Relaxed structures: InAlSbBi

One point defect at a time was put into InAlSbBi: Sb vacancy; Al-on-Sb antisite; In-on-Sb antisite. The perfect cell has 28 atoms. Its lattice was held, and the atoms relaxed.

A neutral Sb vacancy in InAlSbBi (R3m), 28-atom cell, relaxed in PBE (VASP):
{"group": "R3", "cell": {"a": 12.234, "c": 22.609}, "sites": [["Al", "3a", 0, 0, 0.807], ["Al", "9b", 0.0494, 0.8137, 0.446], ["Al", "9b", 0.1398, 0.4268, 0.7838], ["Bi", "3a", 0, 0, 0.1538], ["Bi", "9b", 0.0469, 0.8036, 0.8247], ["Bi", "9b", 0.1477, 0.4323, 0.1558], ["In", "3a", 0, 0, 0.285], ["In", "9b", 0.0557, 0.8138, 0.9576], ["In", "9b", 0.1839, 0.4822, 0.2875], ["Sb", "9b", 0.064, 0.8121, 0.327], ["Sb", "9b", 0.1379, 0.4128, 0.6642]]}

A neutral Al-on-Sb antisite in InAlSbBi (R3m), 28-atom cell, relaxed in PBE (VASP):
{"group": "R3", "cell": {"a": 12.234, "c": 22.609}, "sites": [["Al", "3a", 0, 0, 0.6695], ["Al", "3a", 0, 0, 0.7839], ["Al", "9b", 0.0474, 0.8102, 0.4507], ["Al", "9b", 0.1429, 0.4272, 0.7838], ["Bi", "3a", 0, 0, 0.1556], ["Bi", "9b", 0.0469, 0.809, 0.8238], ["Bi", "9b", 0.1425, 0.4281, 0.1564], ["In", "3a", 0, 0, 0.2856], ["In", "9b", 0.049, 0.8081, 0.9544], ["In", "9b", 0.1544, 0.4441, 0.2872], ["Sb", "9b", 0.0529, 0.812, 0.3312], ["Sb", "9b", 0.1419, 0.4258, 0.6644]]}

A neutral In-on-Sb antisite in InAlSbBi (R3m), 28-atom cell, relaxed in PBE (VASP):
{"group": "R3", "cell": {"a": 12.234, "c": 22.609}, "sites": [["Al", "3a", 0, 0, 0.7894], ["Al", "9b", 0.0484, 0.8103, 0.4507], ["Al", "9b", 0.1438, 0.4279, 0.7834], ["Bi", "3a", 0, 0, 0.1559], ["Bi", "9b", 0.0477, 0.8081, 0.8247], ["Bi", "9b", 0.1424, 0.4272, 0.1549], ["In", "3a", 0, 0, 0.286], ["In", "3a", 0, 0, 0.6711], ["In", "9b", 0.0487, 0.8074, 0.9548], ["In", "9b", 0.1476, 0.436, 0.285], ["Sb", "9b", 0.0523, 0.8122, 0.3314], ["Sb", "9b", 0.143, 0.4275, 0.6643]]}
